Relaxed structures: Rb3LaCl6

In Rb3LaCl6, every Cl atom was replaced by F, Br or I. Each began in the structure of Rb3LaCl6, and the atoms and the lattice relaxed within its symmetry.

Rb3LaCl6 (C2/m), relaxed in r2SCAN (our DFT code):
{"group": "C2/m", "cell": {"a": 13.665, "b": 8.031, "c": 8.148, "beta": 123.34}, "sites": [["Cl", "4i", 0.2225, 0.5, 0.8496], ["Cl", "8j", 0.0763, 0.2585, 0.3488], ["La", "2d", 0, 0.5, 0.5], ["Rb", "2a", 0, 0, 0], ["Rb", "4i", 0.2457, 0, 0.7188]]}

Rb3LaCl6 (C2/m), relaxed in optB88-vdW (CP2K):
{"group": "C2/m", "cell": {"a": 13.533, "b": 7.913, "c": 8.17, "beta": 123.1}, "sites": [["Cl", "4i", 0.2235, 0.5, 0.8501], ["Cl", "8j", 0.0771, 0.2552, 0.3484], ["La", "2d", 0, 0.5, 0.5], ["Rb", "2a", 0, 0, 0], ["Rb", "4i", 0.2449, 0, 0.7232]]}

Rb3LaF6 (C2/m), unstable to distortion according to a learned potential, relaxed in PBEsol (our DFT code):
{"group": "C2/m", "cell": {"a": 11.723, "b": 6.839, "c": 6.8, "beta": 124.56}, "sites": [["F", "4i", 0.2197, 0.5, 0.8507], ["F", "8j", 0.0756, 0.2666, 0.3519], ["La", "2d", 0, 0.5, 0.5], ["Rb", "2a", 0, 0, 0], ["Rb", "4i", 0.2479, 0, 0.7166]]}

Rb3LaF6 (C2/m), unstable to distortion according to a learned potential, relaxed in optB88-vdW (CP2K):
{"group": "C2/m", "cell": {"a": 11.737, "b": 6.815, "c": 6.917, "beta": 124.2}, "sites": [["F", "4i", 0.2208, 0.5, 0.8471], ["F", "8j", 0.0752, 0.2622, 0.3515], ["La", "2d", 0, 0.5, 0.5], ["Rb", "2a", 0, 0, 0], ["Rb", "4i", 0.2471, 0, 0.7222]]}

Rb3LaBr6 (C2/m), relaxed in PBEsol (our DFT code):
{"group": "C2/m", "cell": {"a": 14.126, "b": 8.346, "c": 8.433, "beta": 122.97}, "sites": [["Br", "4i", 0.2224, 0.5, 0.8516], ["Br", "8j", 0.078, 0.2569, 0.3493], ["La", "2d", 0, 0.5, 0.5], ["Rb", "2a", 0, 0, 0], ["Rb", "4i", 0.2458, 0, 0.717]]}

Rb3LaBr6 (C2/m), relaxed in optB88-vdW (CP2K):
{"group": "C2/m", "cell": {"a": 14.078, "b": 8.269, "c": 8.597, "beta": 122.25}, "sites": [["Br", "4i", 0.2231, 0.5, 0.8486], ["Br", "8j", 0.0783, 0.252, 0.348], ["La", "2d", 0, 0.5, 0.5], ["Rb", "2a", 0, 0, 0], ["Rb", "4i", 0.2423, 0, 0.7237]]}

Rb3LaI6 (C2/m), relaxed in PBEsol (our DFT code):
{"group": "C2/m", "cell": {"a": 14.995, "b": 8.891, "c": 9.031, "beta": 122.35}, "sites": [["I", "4i", 0.2228, 0.5, 0.8513], ["I", "8j", 0.079, 0.2536, 0.3491], ["La", "2d", 0, 0.5, 0.5], ["Rb", "2a", 0, 0, 0], ["Rb", "4i", 0.2453, 0, 0.7178]]}

Rb3LaI6 (C2/m), relaxed in optB88-vdW (CP2K):
{"group": "C2/m", "cell": {"a": 15.021, "b": 8.873, "c": 9.185, "beta": 122.12}, "sites": [["I", "4i", 0.2251, 0.5, 0.8504], ["I", "8j", 0.0777, 0.2508, 0.3454], ["La", "2d", 0, 0.5, 0.5], ["Rb", "2a", 0, 0, 0], ["Rb", "4i", 0.2416, 0, 0.7225]]}

Rb3LaBr6 (C2/m), held on the lattice of Rb3LaCl6, relaxed in r2SCAN (our DFT code):
{"group": "C2/m", "cell": {"a": 13.663, "b": 8.03, "c": 8.148, "beta": 123.33}, "sites": [["Br", "4i", 0.2311, 0.5, 0.8583], ["Br", "8j", 0.0792, 0.2519, 0.344], ["La", "2d", 0, 0.5, 0.5], ["Rb", "2a", 0, 0, 0], ["Rb", "4i", 0.2458, 0, 0.7258]]}

Rb3LaBr6 (C2/m), held on the lattice of Rb3LaCl6, relaxed in PBEsol (our DFT code):
{"group": "C2/m", "cell": {"a": 13.566, "b": 7.998, "c": 8.025, "beta": 123.5}, "sites": [["Br", "4i", 0.2316, 0.5, 0.8597], ["Br", "8j", 0.0804, 0.2529, 0.3453], ["La", "2d", 0, 0.5, 0.5], ["Rb", "2a", 0, 0, 0], ["Rb", "4i", 0.2471, 0, 0.7246]]}

Rb3LaBr6 (C2/m), held on the lattice of Rb3LaCl6, relaxed in optB88-vdW (CP2K):
{"group": "C2/m", "cell": {"a": 13.538, "b": 7.915, "c": 8.171, "beta": 123.15}, "sites": [["Br", "4i", 0.2316, 0.5, 0.8582], ["Br", "8j", 0.0806, 0.2488, 0.3445], ["La", "2d", 0, 0.5, 0.5], ["Rb", "2a", 0, 0, 0], ["Rb", "4i", 0.2453, 0, 0.7303]]}
